Computed properties of Ta4WMoRu2 (Amm2)

The starting structure is that of TaRu (P4/mmm), with 1/4 of the Ru replaced by W and 1/4 of the Ru replaced by Mo in one ordered arrangement.

Method
r2SCAN: meta-GGA DFT (our DFT code), gave the structure
PBEsol: plane-wave DFT (our DFT code), relaxed for itself

Computing times, on virtual CPUs of a shared AMD EPYC server
Method | k-points | One run
r2SCAN (our DFT code) | 12×7×7 | 98 s on 1 CPU
PBEsol (our DFT code) | 12×7×7 | 78 s on 1 CPU
LAK (VASP) | 12×7×7 | not given
HSE06 (our DFT code) | 10×6×6 | 66 s on 8 CPUs
HSE12s+SOC (our DFT code) | 10×6×6 | 6.8 min on 16 CPUs
PBEsol+DMFT (w2dynamics) | 10×6×6 | not given
One run is the wall time to compute the 8-atom cell from scratch, at fixed geometry with those k-points, plus any analysis of its bands, orbitals and charges, which differs between methods. DMFT's k-points and times are for primitive cells, which can have fewer atoms, and one run covers its bands and all the iterations of its loop.

The resistivity is only the part that phonons cause in a perfect, ordered crystal, by the Boltzmann equation with harmonic phonons and no thermal expansion. In tests, half of 74 compounds measured 1.1 to 2 times r2SCAN's value, or 1.2 to 2.1 times PBEsol's, in part from their defects. A quarter measured more, carbides often several times as much, and a few about a third less than was computed. Spin-orbit coupling is left out, and can matter with Ta or W: in tests with Ta, W, Re, Ir and Pt, leaving it out put the resistivity 4 to 36% low. The mean over directions is the inverse of the mean conductivity, and is near a polycrystal's value.

Structure
The crystal is orthorhombic (Amm2). Its primitive cell in POSCAR format:
Ta4WMoRu2
1.0
3.1834 0 0
0 3.1912 6.3727
0 -3.1912 6.3727
Mo Ru Ta W
1 2 4 1
Direct
0 0.7514 0.7514
0 0.0018 0.0018
0 0.2486 0.2486
0.5 0.8726 0.378
0.5 0.1239 0.6253
0.5 0.378 0.8726
0.5 0.6253 0.1239
0 0.4986 0.4986

Stability
At 0 K, r2SCAN finds no imaginary vibration in a supercell of 128 atoms.

Properties
Formation energy (eV/atom): r2SCAN gives −0.369, PBEsol gives −0.315
Volume per atom (Å³): r2SCAN gives 16.18, PBEsol gives 15.92
Resistivity from phonons at 300 K (mean over directions), in μΩ cm: r2SCAN gives 11.6, PBEsol gives 12.4
Bulk modulus (GPa): PBEsol gives 268

It has no band gap in r2SCAN. It has none in HSE06 or HSE12s+SOC either. Dynamical mean-field theory (PBEsol+DMFT in w2dynamics; U = 3.2 eV and J = 0.53 eV on Mo d; U = 4.7 eV and J = 0.62 eV on Ru d) describes the paramagnet at 600 K. Such results depend on U and J. The paramagnet is a Fermi liquid. It has a mass enhancement of 1.1 and no large unscreened d moment.